Relaxed structures: TaAl7

One point defect at a time was put into TaAl7: Al vacancy (next to 12 Al); Al-on-Ta antisite. The perfect cell has 64 atoms. Its lattice was held, and the atoms relaxed.

TaAl7 (Fm-3m), relaxed in r2SCAN (our DFT code):
{"group": "Fm-3m", "cell": {"a": 7.995}, "sites": [["Al", "4b", 0, 0, 0.5], ["Al", "24d", 0, 0.25, 0.25], ["Ta", "4a", 0, 0, 0]]}

TaAl7 (Fm-3m), relaxed in PBEsol (our DFT code):
{"group": "Fm-3m", "cell": {"a": 8.005}, "sites": [["Al", "4b", 0, 0, 0.5], ["Al", "24d", 0, 0.25, 0.25], ["Ta", "4a", 0, 0, 0]]}

TaAl7 (Fm-3m), relaxed in SG4 (VASP):
{"group": "Fm-3m", "cell": {"a": 8.006}, "sites": [["Al", "4b", 0, 0, 0.5], ["Al", "24d", 0, 0.25, 0.25], ["Ta", "4a", 0, 0, 0]]}

A neutral Al vacancy (next to 12 Al) in TaAl7 (Fm-3m), 64-atom cell, relaxed in r2SCAN (our DFT code):
{"group": "Fm-3m", "cell": {"a": 15.99}, "sites": [["Al", "4a", 0, 0, 0], ["Al", "24d", 0, 0.25, 0.25], ["Al", "48h", 0, 0.124, 0.124], ["Al", "48i", 0, 0.1255, 0.3745], ["Al", "96k", 0.1249, 0.1249, 0.2495], ["Ta", "8c", 0.25, 0.25, 0.25], ["Ta", "24e", 0, 0, 0.2549]]}

A neutral Al vacancy (next to 12 Al) in TaAl7 (Fm-3m), 64-atom cell, relaxed in PBEsol (our DFT code):
{"group": "Fm-3m", "cell": {"a": 16.01}, "sites": [["Al", "4a", 0, 0, 0], ["Al", "24d", 0, 0.25, 0.25], ["Al", "48h", 0, 0.124, 0.124], ["Al", "48i", 0, 0.1252, 0.3748], ["Al", "96k", 0.1249, 0.1249, 0.2496], ["Ta", "8c", 0.25, 0.25, 0.25], ["Ta", "24e", 0, 0, 0.2549]]}

A neutral Al vacancy (next to 12 Al) in TaAl7 (Fm-3m), 64-atom cell, relaxed in SG4 (VASP):
{"group": "Fm-3m", "cell": {"a": 16.012}, "sites": [["Al", "4a", 0, 0, 0], ["Al", "24d", 0, 0.25, 0.25], ["Al", "48h", 0, 0.1241, 0.1241], ["Al", "48i", 0, 0.125, 0.375], ["Al", "96k", 0.1249, 0.1249, 0.2496], ["Ta", "8c", 0.25, 0.25, 0.25], ["Ta", "24e", 0, 0, 0.2546]]}

A neutral Al-on-Ta antisite in TaAl7 (Fm-3m), 64-atom cell, relaxed in r2SCAN (our DFT code):
{"group": "Fm-3m", "cell": {"a": 15.99}, "sites": [["Al", "4a", 0, 0, 0], ["Al", "8c", 0.25, 0.25, 0.25], ["Al", "24e", 0, 0, 0.2475], ["Al", "48h", 0, 0.125, 0.125], ["Al", "48i", 0, 0.1252, 0.3748], ["Al", "96k", 0.1255, 0.1255, 0.2499], ["Ta", "4b", 0, 0, 0.5], ["Ta", "24d", 0, 0.25, 0.25]]}

A neutral Al-on-Ta antisite in TaAl7 (Fm-3m), 64-atom cell, relaxed in PBEsol (our DFT code):
{"group": "Fm-3m", "cell": {"a": 16.01}, "sites": [["Al", "4a", 0, 0, 0], ["Al", "8c", 0.25, 0.25, 0.25], ["Al", "24e", 0, 0, 0.2473], ["Al", "48h", 0, 0.1254, 0.1254], ["Al", "48i", 0, 0.1251, 0.3749], ["Al", "96k", 0.1256, 0.1256, 0.25], ["Ta", "4b", 0, 0, 0.5], ["Ta", "24d", 0, 0.25, 0.25]]}

A neutral Al-on-Ta antisite in TaAl7 (Fm-3m), 64-atom cell, relaxed in SG4 (VASP):
{"group": "Fm-3m", "cell": {"a": 16.012}, "sites": [["Al", "4a", 0, 0, 0], ["Al", "8c", 0.25, 0.25, 0.25], ["Al", "24e", 0, 0, 0.2473], ["Al", "48h", 0, 0.1253, 0.1253], ["Al", "48i", 0, 0.1252, 0.3748], ["Al", "96k", 0.1256, 0.1256, 0.25], ["Ta", "4b", 0, 0, 0.5], ["Ta", "24d", 0, 0.25, 0.25]]}
